Relaxed structures: Pd2Ni3

Films of Pd2Ni3 were cut with (001) or (100) faces. Each has the bulk's composition, and bare surfaces. Indices refer to the conventional cell of the ordered crystal (C2/m). On the cubic axes of the simpler crystal in which Ni and Pd aren't told apart, (001) is of the type {311} and (100) is of the type {211}. The in-plane lattice was held at the bulk's, and all atoms relaxed.

Pd2Ni3 (C2/m), spin-polarized, relaxed in LDA (SIESTA):
{"group": "C2/m", "cell": {"a": 8.526, "b": 2.602, "c": 6.27, "beta": 121.77}, "sites": [["Ni", "2a", 0, 0, 0], ["Ni", "4i", 0.1052, 0.5, 0.391], ["Pd", "4i", 0.192, 0, 0.7848]]}

The (001) surface of Pd2Ni3 (C2/m), 10.9 Å film, spin-polarized, relaxed in PBE (VASP):
10
Lattice="2.6693 0 0 -1.3346 4.3821 0 0 0 22.7534" pbc="T T F"
Ni 1.335 2.975 6.714
Pd 0 0.96 7.373
Ni 0 3.446 8.7
Pd 1.335 1.454 9.781
Ni 1.335 3.836 10.809
Ni 0 2.003 11.944
Pd 1.335 0.003 12.973
Ni 1.335 2.393 14.053
Pd 0 0.497 15.381
Ni 0 2.864 16.039

The (001) surface of Pd2Ni3 (C2/m), 10.9 Å film, spin-polarized, relaxed in LDA (SIESTA):
10
Lattice="2.6017 0 0 -1.3008 4.2623 0 0 0 22.7534" pbc="T T F"
Ni 1.301 2.904 6.845
Pd 0 0.94 7.477
Ni 0 3.359 8.783
Pd 1.301 1.418 9.817
Ni 1.301 3.737 10.834
Ni 0 1.943 11.919
Pd 0 4.261 12.936
Ni 1.301 2.321 13.97
Pd 0 0.477 15.277
Ni 0 2.776 15.909

The (100) surface of Pd2Ni3 (C2/m), 11.2 Å film, spin-polarized, relaxed in LDA (SIESTA):
15
Lattice="6.2701 0 0 0 2.6017 0 0 0 23.2756" pbc="T T F"
Pd 0.018 1.301 6.699
Ni 4.202 0 7.326
Ni 2.251 1.301 7.967
Ni 0.293 0 8.8
Pd 4.478 1.301 9.425
Pd 2.301 0 10.225
Ni 0.231 1.301 10.893
Ni 4.505 0 11.638
Ni 2.509 1.301 12.382
Pd 0.438 0 13.05
Pd 4.531 1.301 13.851
Ni 2.447 0 14.475
Ni 0.489 1.301 15.309
Ni 4.808 0 15.95
Pd 2.722 1.301 16.577
